MgNi2Pd2Ag4 (Immm)

This crystal was derived from MgPd4Au4 (I4/mmm) by replacing Au by Ag, then replacing 50% of the Pd by Ni in an ordered pattern.

How was it computed?
r2SCAN: meta-GGA DFT (VASP), gave the structure
PBEsol: plane-wave DFT (VASP), relaxed for itself
SevenNet-l3i5: machine-learned potential, relaxed for itself
BEEF-vdW: plane-wave DFT (VASP), relaxed for itself

Computing times, on virtual CPUs of a shared Intel Xeon server
Method | k-points | One run
r2SCAN (VASP) | 9×9×9 | not given
r2SCAN (GPAW) | 9×9×9 | 14 min on 8 CPUs
PBEsol (VASP) | 9×9×9 | not given
BEEF-vdW (VASP) | 9×9×9 | not given
SevenNet-l3i5 | n/a | under 1 s on 1 CPU
One run is the wall time to compute the 9-atom cell from scratch, at fixed geometry with those k-points, plus any analysis of its bands, orbitals and charges, which differs between methods.

The properties listed below are for a state with no moment on Ni. BEEF-vdW is a GGA with nonlocal correlation for dispersion forces, fitted with surface chemistry in mind. The density of states is a broadened average over interpolated bands, and can be 20% or more from the value at the Fermi level itself. A review of the runs doubts the density of states and formation energy from r2SCAN (VASP), as a missing or small moment may come from starting with too little spin, or none.

Where are the atoms?
The crystal is orthorhombic, Immm (No. 71), with a = 3.892 Å, b = 8.328 Å, c = 8.395 Å. Its sites are Mg 2a (0, 0, 0); Ni 4i (0, 0, 0.351); Pd 4g (0, 0.340, 0); Ag 8l (0, 0.334, 0.329).

What does the calculation predict?
Property | r2SCAN | PBEsol | SevenNet-l3i5 | BEEF-vdW
Formation energy (eV/atom) | −0.003 | −0.036 | −0.004 | −0.026
Volume per atom (Å³) | 15.12 | 14.74 | 15.81 | 16.07
Bulk modulus (GPa) | n/a | n/a | 120 | n/a
Density of states within 0.4 eV of E_F (states/eV per atom) | 0.87 | 0.92 | n/a | 1.02

It has no band gap in r2SCAN, and the states at the Fermi level are mainly Ni d.

What is known of its stability?
At 0 K, SevenNet-l3i5 finds no imaginary vibration in a supercell of 72 atoms. Its r2SCAN energy of mixing from MgPd4Ag4 and MgNi4Ag4 in the I4/mmm structure is +25 meV/atom.